Crystal record: In5AlP6 (Immm)

In5AlP6 was derived from In5AlSb6 (Immm; itself made from InSb by substitution) by replacing Sb by P.

PBE: plane-wave DFT (VASP), gave the structure
PET-OMat-S: machine-learned potential, relaxed for itself

Computing times, on virtual CPUs of a shared server
Method | k-points | One run
PBE (VASP) | 7×7×7 | 2.8 min on 6 CPUs
TPSS (VASP) | 7×7×7 | 5 min on 8 CPUs
PET-OMat-S | n/a | under 1 s on 1 CPU
One run is the wall time to compute the 12-atom cell from scratch, at fixed geometry with those k-points, plus any analysis of its bands, orbitals and charges, which differs between methods.

A machine-learned potential finds that this structure, once disturbed, distorts and gains at least 205 meV per atom. The density of states is a broadened average over interpolated bands, and can be 20% or more from the value at the Fermi level itself. The formation energy's elemental references include orthorhombic P.

The crystal is orthorhombic (Immm). Its primitive cell in POSCAR format:
In5AlP6
1.0
-4.5872 0 0
0 7.3414 0
2.2936 -3.6707 -7.4675
Al In P
1 5 6
Direct
0 0 0
0.3457 0.3457 0.6915
0.3067 0.8067 0.6134
0.6543 0.6543 0.3085
0 0.5 0
0.6933 0.1933 0.3866
0.1309 0.9111 0.2618
0.1309 0.3507 0.2618
0.5 0.1455 0
0.8691 0.0889 0.7382
0.5 0.8545 0
0.8691 0.6493 0.7382

Formation energy (eV/atom): PBE gives 0.205, PET-OMat-S gives 0.204
Volume per atom (Å³): PBE gives 20.96, PET-OMat-S gives 21.22
Density of states within 0.4 eV of E_F (states/eV per atom): PBE gives 0.42

It has no band gap in PBE, and the states at the Fermi level are mainly P p, In s and In p.

At 0 K, PET-OMat-S finds it unstable, with imaginary vibration at the zone centre (down to 106i cm⁻¹). In PBE it is unstable against its elements.